Relaxed structures: MgZn3O4

One point defect at a time was put into MgZn3O4: Zn vacancy (site 1 of 3); Mg interstitial. The perfect cell has 32 atoms. Its lattice was held, and the atoms relaxed.

MgZn3O4 (P3m1), relaxed in r2SCAN (VASP):
{"group": "P3m1", "cell": {"a": 3.251, "c": 10.365}, "sites": [["Mg", "1b", "1/3", "2/3", 0.5025], ["O", "1b", "1/3", "2/3", 0.3118], ["O", "1b", "1/3", "2/3", 0.8084], ["O", "1c", "2/3", "1/3", 0.0592], ["O", "1c", "2/3", "1/3", 0.5574], ["Zn", "1b", "1/3", "2/3", 0.0002], ["Zn", "1c", "2/3", "1/3", 0.2508], ["Zn", "1c", "2/3", "1/3", 0.749]]}

A neutral Zn vacancy (site 1 of 3) in MgZn3O4 (P3m1), 32-atom cell, spin-polarized, relaxed in r2SCAN (VASP):
{"group": "P3m1", "cell": {"a": 6.502, "c": 10.365}, "sites": [["Mg", "1b", "1/3", "2/3", 0.4979], ["Mg", "3d", 0.3349, 0.1675, 0.4959], ["O", "1a", 0, 0, 0.4674], ["O", "1a", 0, 0, 0.9364], ["O", "1b", "1/3", "2/3", 0.1915], ["O", "1b", "1/3", "2/3", 0.6887], ["O", "3d", 0.0002, 0.5001, 0.9407], ["O", "3d", 0.001, 0.5005, 0.442], ["O", "3d", 0.3378, 0.1689, 0.6889], ["O", "3d", 0.3601, 0.18, 0.1876], ["Zn", "1a", 0, 0, 0.74], ["Zn", "1b", "1/3", "2/3", 0.9991], ["Zn", "3d", 0.0003, 0.5001, 0.7494], ["Zn", "3d", 0.0027, 0.5014, 0.2521], ["Zn", "3d", 0.3297, 0.1648, 0.0001]]}

A neutral Mg interstitial in MgZn3O4 (P3m1), 32-atom cell, relaxed in r2SCAN (VASP) (doubtful: the cell, or its vacuum, may be too small for this result):
33
Lattice="6.5023 0 0 -3.2512 5.6312 0 0 0 10.3652" pbc="T T T"
Mg -1.626 2.923 0.828
O -0.093 1.972 1.956
O 3.345 1.972 1.956
O 1.626 4.687 2.003
O -1.626 4.574 2.105
Zn 1.626 0.924 2.51
Zn 4.877 0.867 2.669
Zn 0.078 3.824 2.781
Zn 3.173 3.824 2.781
O 1.626 0.935 4.517
O 4.877 0.9 4.597
O 0.021 3.784 4.71
O 3.23 3.784 4.71
Mg -0.01 1.872 5.138
Mg 3.261 1.872 5.138
Mg -1.626 4.703 5.287
Mg 1.626 4.711 5.372
O -0.082 1.861 7.06
O 3.333 1.861 7.06
O -1.626 4.697 7.283
O 1.626 4.71 7.327
Zn 1.626 0.986 7.651
Zn 4.877 0.966 7.849
Zn 0.037 3.652 7.974
Zn 3.214 3.652 7.974
O 1.626 2.399 9.02
O 4.877 1.09 9.908
O -0.219 3.876 10.023
O 3.47 3.876 10.023
Zn 0.327 1.614 10.255
Zn 2.925 1.614 10.255
Zn -1.626 5.217 10.282
Zn 1.626 4.594 10.361

A neutral Mg interstitial in MgZn3O4 (P3m1), 32-atom cell, relaxed in PBEsol (VASP) (doubtful: the cell, or its vacuum, may be too small for this result):
33
Lattice="6.5026 0 0 -3.2513 5.6314 0 0 0 10.3649" pbc="T T T"
Mg -1.626 2.925 0.828
O -0.09 1.968 1.956
O 3.341 1.968 1.956
O 1.626 4.689 2.002
O -1.626 4.58 2.096
Zn 1.626 0.924 2.507
Zn 4.877 0.867 2.677
Zn 0.077 3.825 2.779
Zn 3.174 3.825 2.779
O 1.626 0.93 4.508
O 4.877 0.896 4.6
O 0.021 3.781 4.704
O 3.23 3.781 4.704
Mg -0.007 1.869 5.137
Mg 3.258 1.869 5.137
Mg -1.626 4.702 5.281
Mg 1.626 4.706 5.373
O -0.079 1.866 7.068
O 3.33 1.866 7.068
O -1.626 4.693 7.285
O 1.626 4.707 7.336
Zn 1.626 0.976 7.659
Zn 4.877 0.967 7.848
Zn 0.034 3.658 7.975
Zn 3.217 3.658 7.975
O 1.626 2.38 9.029
O 4.877 1.082 9.905
O -0.211 3.884 10.014
O 3.462 3.884 10.014
Zn 0.322 1.614 10.262
Zn 2.929 1.614 10.262
Zn -1.626 5.222 10.275
Zn 1.626 4.617 10.363
